Relaxed structures: Fe3Al2

Films of Fe3Al2 were cut with (010) or (100) faces. Each has the bulk's composition, and bare surfaces. The in-plane lattice was held at the bulk's, and all atoms relaxed.

The (100) surface of Fe3Al2 (Fdd2), 8.6 Å film, spin-polarized, relaxed in PBEsol:
20
Lattice="4.6051 0 0 -2.3026 6.1295 0 0 0 20.0329" pbc="T T F"
Al 3.092 1.01 6.613
Al -1.508 5.775 6.687
Fe 0.821 2.226 6.996
Fe 0.849 4.565 6.979
Fe 3.191 3.384 7.104
Fe -0.152 0.898 8.819
Fe -0.073 5.788 8.778
Fe 2.285 4.597 8.96
Al 2.203 2.088 9.062
Al -0.054 3.382 9.152
Al 1.097 0.317 10.881
Al 1.052 5.153 10.97
Fe 3.436 1.532 11.072
Fe -1.303 3.962 11.214
Fe 1.078 2.723 11.255
Fe 4.342 0.319 12.929
Fe -0.33 5.291 13.037
Fe 2 1.5 13.054
Al -0.357 2.71 13.345
Al 1.941 4.075 13.42
